Crystal record: Pt8In (I4/mmm)

The starting structure is a calculated one from the Alexandria database (agm002217336).

Our DFT code relaxed the cell in r2SCAN, with our DFT code's soft PAW datasets, plane waves to 500 eV, Gaussian smearing of 0.1 eV. That geometry also served for the hybrid HSE06 (our DFT code). A copy was also relaxed with PBEsol (our DFT code).

Computing times, on virtual CPUs of a shared AMD EPYC server
Method | k-points | One run
r2SCAN (our DFT code) | 8×8×8 | 63 s on 1 CPU
r2SCAN (VASP) | 8×8×8 | not given
PBEsol (our DFT code) | 8×8×8 | 39 s on 1 CPU
r2SCAN+SOC (our DFT code) | 8×8×8 | 76 s on 2 CPUs
HSE06 (our DFT code) | 8×8×8 | 40 s on 16 CPUs
HSE12s (our DFT code) | 8×8×8 | 59 s on 16 CPUs
One run is the wall time to compute the 9-atom cell from scratch, at fixed geometry with those k-points, plus any analysis of its bands, orbitals and charges, which differs between methods.

HSE06 tends to make a metal's bands too wide and its moments too large, so a GGA is often nearer to measurement. The density of states is a broadened average over interpolated bands, and can be 20% or more from the value at the Fermi level itself.

The crystal is tetragonal (I4/mmm). Its primitive cell in JSON:
{"lattice_angstrom": [[-4.2139, 4.2139, 1.9849], [4.2139, -4.2139, 1.9849], [4.2139, 4.2139, -1.9849]], "species": ["In", "Pt", "Pt", "Pt", "Pt", "Pt", "Pt", "Pt", "Pt"], "fractional": [[0.0, 0.0, 0.0], [0.3329, 0.3329, 0.6659], [0.6671, 0.6671, 0.3341], [0.3329, 0.6671, 0.0], [0.6671, 0.3329, 0.0], [0.0, 0.3337, 0.3337], [0.0, 0.6663, 0.6663], [0.3337, 0.0, 0.3337], [0.6663, 0.0, 0.6663]]}

At 0 K, PBEsol finds no imaginary vibration at the zone centre.

Property | Method and value
Formation energy (eV/atom) | r2SCAN gives −0.194, PBEsol gives −0.162
Volume per atom (Å³) | r2SCAN gives 15.66, PBEsol gives 15.41
Bulk modulus (GPa) | PBEsol gives 260
Density of states at E_F (states/eV per atom) | r2SCAN gives 0.93, HSE06 gives 0.75, PBEsol gives 0.97

It has no band gap in r2SCAN, and the states at the Fermi level are mainly Pt d. It has none in HSE06 or HSE12s either.